Computed properties of CrRe3Fe2Al2 (Fmmm)

CrRe3Fe2Al2 was built from Mn2FeAl (Pmmm) by replacing Mn by Cr, then replacing 75% of the Cr by Re in an ordered pattern.

Method
The DFT code relaxed the cell in PBEsol, with the DFT code's soft PAW datasets, plane waves to 420 eV, Gaussian smearing of 0.1 eV. A copy was also relaxed with the hybrid HSE06 and the machine-learned potential SevenNet-0.

Computing times, on virtual CPUs of a shared AMD EPYC server
Method | k-points | One run
PBEsol | 10×10×10 | 68 s on 1 CPU
r2SCAN | 10×10×10 | 63 s on 1 CPU
HSE06 | 8×8×8 | 50 s on 8 CPUs
SevenNet-0 | n/a | under 1 s on 1 CPU
One run is the wall time to compute the 8-atom cell from scratch, at fixed geometry with those k-points, plus any analysis of its bands, orbitals and charges, which differs between methods.

The properties listed below are for a state with no moment on Cr or Fe. HSE06 tends to make a metal's bands too wide and its moments too large, so a GGA is often nearer to measurement. The density of states is a broadened average over interpolated bands, and can be 20% or more from the value at the Fermi level itself.

Structure
data_CrRe3Fe2Al2
_symmetry_space_group_name_H-M 'Fmmm'
_symmetry_Int_Tables_number 69
_cell_length_a 5.956
_cell_length_b 8.217
_cell_length_c 8.38
_cell_angle_alpha 90
_cell_angle_beta 90
_cell_angle_gamma 90
loop_
_atom_site_label
_atom_site_fract_x
_atom_site_fract_y
_atom_site_fract_z
Al1 0 0.25 0.25
Re1 0 0 0
Cr1 0 0 0.5
Re2 0.25 0.25 0
Fe1 0.25 0 0.25

Properties
Property | PBEsol | HSE06 | SevenNet-0
Formation energy (eV/atom) | −0.018 | 0.347 | −0.132
Volume per atom (Å³) | 12.82 | 12.86 | 13.37
Bulk modulus (GPa) | 274 | 275 | 201
Density of states within 0.4 eV of E_F (states/eV per atom) | 0.96 | 0.30 | n/a
Shear modulus (GPa) | 117 | 159 | 39
Debye temperature from elasticity (K) | 435 | 502 | 255

It has no band gap in PBEsol, and the states at the Fermi level are mainly Fe d, Re d and Cr d. It has none in HSE06 either.

Stability
At 0 K, PBEsol finds it unstable, with imaginary vibration at the zone centre (down to 69i cm⁻¹), though r2SCAN in a DFT program finds no imaginary vibration at the zone centre.